Relaxed structures: BaPbO3

In BaPbO3, every Pb atom was replaced by Ti or Ta. Each began in the structure of BaPbO3, and the atoms and the lattice relaxed within its symmetry.

BaTiO3 (Pm-3m), held on the lattice of BaPbO3, relaxed in PBEsol (VASP):
{"group": "Pm-3m", "cell": {"a": 4.293}, "sites": [["Ba", "1b", 0.5, 0.5, 0.5], ["O", "3d", 0, 0, 0.5], ["Ti", "1a", 0, 0, 0]]}
